Crystal record: Pb5Mg2S5Se2 (R3m)

This crystal was modelled from Pb5Sn2S5Se2 (R3m; itself made from PbS by substitution) by replacing Sn by Mg.

Method
We optimised the atoms and lattice with plane-wave HSE06 in our DFT code, keeping the symmetry. For comparison we relaxed it with r2SCAN (our DFT code).

Computing times, on virtual CPUs of a shared AMD EPYC server
Method | k-points | One run
HSE06 (our DFT code) | 7×7×7 | 1.8 min on 16 CPUs
r2SCAN (our DFT code) | 7×7×7 | 2.7 min on 2 CPUs
SCAN+rVV10 (VASP) | 7×7×7 | not given
LAK (VASP) | 7×7×7 | not given
LC-ωPBE+SOC (our DFT code) | 4×4×4 | 8.6 min on 16 CPUs
One run is the wall time to compute the 14-atom cell from scratch, at fixed geometry with those k-points, plus any analysis of its bands, orbitals and charges, which differs between methods.

Spin-orbit coupling is left out of the properties listed below, though the crystal holds Pb. The formation energy's elemental references include the S8 molecule. For the thermal conductivity, force constants were fitted to randomly displaced supercells, with k-meshes of their own, for the phonons' Boltzmann equation with three-phonon, four-phonon and isotope scattering. The crystal is perfect, ordered and at its 0 K volume, and conduction and scattering by electrons are left out. With r2SCAN or PBEsol, half of about 90 measured crystals came within a fifth and nine in ten within a factor of 2, not counting the softest and most anharmonic, for which no value is given. Heat that tunnels between modes is added, by Wigner's formula. A random alloy can conduct several times less than an ordered one, and tens of times less if its masses differ widely.

Properties
Property | Method and value
Band gap (eV) | HSE06 gives 0.76, r2SCAN gives 0.57
Formation energy (eV/atom) | HSE06 gives −0.790, r2SCAN gives −0.893
Volume per atom (Å³) | HSE06 gives 24.79, r2SCAN gives 24.88
Mean lattice thermal conductivity at 300 K (W/(m K)) | r2SCAN gives 1.00

In HSE06 the gap is indirect. LC-ωPBE typically makes a semiconductor's gap 4.5 eV too wide. The hybrid LC-ωPBE+SOC in our DFT code disagrees on the band gap, giving 4.00 eV. PBEsol in our DFT code disagrees on the band gap, giving 0.17 eV.

Stability
At 0 K, PBEsol in our DFT code finds no imaginary vibration at the zone centre.

Structure
data_Pb5Mg2S5Se2
_symmetry_space_group_name_H-M 'R3m'
_symmetry_Int_Tables_number 160
_cell_length_a 4.104
_cell_length_b 4.104
_cell_length_c 71.375
_cell_angle_alpha 90
_cell_angle_beta 90
_cell_angle_gamma 120
loop_
_atom_site_label
_atom_site_fract_x
_atom_site_fract_y
_atom_site_fract_z
S1 0 0 0.0691
S2 0 0 0.7854
S3 0 0 0.5016
S4 0 0 0.2179
S5 0 0 0.9349
Se1 0 0 0.3505
Se2 0 0 0.6419
Mg1 0 0 0.9962
Mg2 0 0 0.2867
Pb1 0 0 0.7107
Pb2 0 0 0.4269
Pb3 0 0 0.1431
Pb4 0 0 0.8594
Pb5 0 0 0.5757